Relaxed structures: La2Rh3Ge

In La2Rh3Ge, every Rh atom was replaced by Co, Ni, Pd or Ir. Each began in the structure of La2Rh3Ge, and the atoms and the lattice relaxed within its symmetry.

La2Rh3Ge (R-3m), relaxed in vdW-DF2 (VASP):
{"group": "R-3m", "cell": {"a": 5.962, "c": 12.439}, "sites": [["Ge", "3a", 0, 0, 0], ["La", "6c", 0, 0, 0.3676], ["Rh", "9d", 0, 0.5, 0.5]]}

La2Co3Ge (R-3m), relaxed in PBEsol (our DFT code):
{"group": "R-3m", "cell": {"a": 5.427, "c": 11.479}, "sites": [["Co", "9d", 0, 0.5, 0.5], ["Ge", "3a", 0, 0, 0], ["La", "6c", 0, 0, 0.3672]]}

La2Co3Ge (R-3m), relaxed in HSE06 (our DFT code):
{"group": "R-3m", "cell": {"a": 5.533, "c": 11.345}, "sites": [["Co", "9d", 0, 0.5, 0.5], ["Ge", "3a", 0, 0, 0], ["La", "6c", 0, 0, 0.3611]]}

La2Ni3Ge (R-3m), relaxed in PBEsol (our DFT code):
{"group": "R-3m", "cell": {"a": 5.361, "c": 12.19}, "sites": [["Ge", "3a", 0, 0, 0], ["La", "6c", 0, 0, 0.378], ["Ni", "9d", 0, 0.5, 0.5]]}

La2Ni3Ge (R-3m), relaxed in HSE06 (our DFT code) (doubtful: it relaxed to a cell whose proportions differ from the given one's by over 8%):
{"group": "R-3m", "cell": {"a": 5.603, "c": 11.658}, "sites": [["Ge", "3a", 0, 0, 0], ["La", "6c", 0, 0, 0.366], ["Ni", "9d", 0, 0.5, 0.5]]}

La2Pd3Ge (R-3m), relaxed in PBEsol (our DFT code):
{"group": "R-3m", "cell": {"a": 5.618, "c": 12.737}, "sites": [["Ge", "3a", 0, 0, 0], ["La", "6c", 0, 0, 0.3802], ["Pd", "9d", 0, 0.5, 0.5]]}

La2Pd3Ge (R-3m), relaxed in HSE06 (our DFT code):
{"group": "R-3m", "cell": {"a": 5.714, "c": 12.76}, "sites": [["Ge", "3a", 0, 0, 0], ["La", "6c", 0, 0, 0.3778], ["Pd", "9d", 0, 0.5, 0.5]]}

La2Ir3Ge (R-3m), relaxed in PBEsol (our DFT code):
{"group": "R-3m", "cell": {"a": 5.625, "c": 12.228}, "sites": [["Ge", "3a", 0, 0, 0], ["Ir", "9d", 0, 0.5, 0.5], ["La", "6c", 0, 0, 0.3754]]}

La2Ir3Ge (R-3m), relaxed in vdW-DF2 (VASP):
{"group": "R-3m", "cell": {"a": 5.919, "c": 12.686}, "sites": [["Ge", "3a", 0, 0, 0], ["Ir", "9d", 0, 0.5, 0.5], ["La", "6c", 0, 0, 0.373]]}

La2Ir3Ge (R-3m), relaxed in HSE06 (our DFT code):
{"group": "R-3m", "cell": {"a": 5.688, "c": 12.172}, "sites": [["Ge", "3a", 0, 0, 0], ["Ir", "9d", 0, 0.5, 0.5], ["La", "6c", 0, 0, 0.3732]]}

La2Co3Ge (R-3m), held on the lattice of La2Rh3Ge, relaxed in r2SCAN (our DFT code):
{"group": "R-3m", "cell": {"a": 5.729, "c": 12.013}, "sites": [["Co", "9d", 0, 0.5, 0.5], ["Ge", "3a", 0, 0, 0], ["La", "6c", 0, 0, 0.3632]]}

La2Co3Ge (R-3m), held on the lattice of La2Rh3Ge, relaxed in PBEsol (our DFT code):
{"group": "R-3m", "cell": {"a": 5.652, "c": 11.96}, "sites": [["Co", "9d", 0, 0.5, 0.5], ["Ge", "3a", 0, 0, 0], ["La", "6c", 0, 0, 0.3658]]}

La2Co3Ge (R-3m), held on the lattice of La2Rh3Ge, relaxed in HSE06 (our DFT code):
{"group": "R-3m", "cell": {"a": 5.732, "c": 11.918}, "sites": [["Co", "9d", 0, 0.5, 0.5], ["Ge", "3a", 0, 0, 0], ["La", "6c", 0, 0, 0.3595]]}
